RuTiCN (P63mc)

RuTiCN was modelled from RuMoCN (P63mc; itself made from MoN by substitution) by replacing Mo by Cr, then replacing Cr by Ti.

r2SCAN: meta-GGA DFT (VASP), gave the structure
PBEsol: plane-wave DFT (GPAW), relaxed for itself
MACE-MPA-0: machine-learned potential, relaxed for itself
AM05: plane-wave DFT (VASP), relaxed for itself

Computing times, on virtual CPUs of a shared AMD EPYC server
Method | k-points | One run
r2SCAN (VASP) | 14×14×3 | not given
r2SCAN (GPAW) | 14×14×3 | 3.3 min on 8 CPUs
PBEsol (GPAW) | 14×14×3 | 2.9 min on 2 CPUs
AM05 (VASP) | 14×14×3 | not given
LAK (VASP) | 14×14×3 | not given
MACE-MPA-0 | n/a | under 1 s on 1 CPU
One run is the wall time to compute the 8-atom cell from scratch, at fixed geometry with those k-points, plus any analysis of its bands, orbitals and charges, which differs between methods.

A machine-learned potential finds that this structure, once disturbed, distorts and gains at least 163 meV per atom. The formation energy's elemental references include diamond-cubic C. The density of states is a broadened average over interpolated bands, and can be 20% or more from the value at the Fermi level itself.

The crystal is hexagonal (P63mc). Its primitive cell in POSCAR format:
RuTiCN
1.0
2.9725 0 0
-1.4862 2.5742 0
0 0 11.1472
C N Ti Ru
2 2 2 2
Direct
0.6667 0.3333 0.6309
0.3333 0.6667 0.1309
0.3333 0.6667 0.404
0.6667 0.3333 0.904
0 0 0.4883
0 0 0.9883
0 0 0.2268
0 0 0.7268

Property | Method and value
Formation energy (eV/atom) | r2SCAN gives −0.411, PBEsol gives −0.335, MACE-MPA-0 gives −0.342
Volume per atom (Å³) | r2SCAN gives 10.66, PBEsol gives 10.09, MACE-MPA-0 gives 9.81, AM05 gives 10.00
Bulk modulus (GPa) | MACE-MPA-0 gives 191
Density of states at E_F (states/eV per atom) | r2SCAN gives 0.42, PBEsol gives 0.46, AM05 gives 0.46

It has no band gap in r2SCAN, and the states at the Fermi level are mainly Ru d.

At 0 K, MACE-MPA-0 finds no imaginary vibration in a supercell of 32 atoms.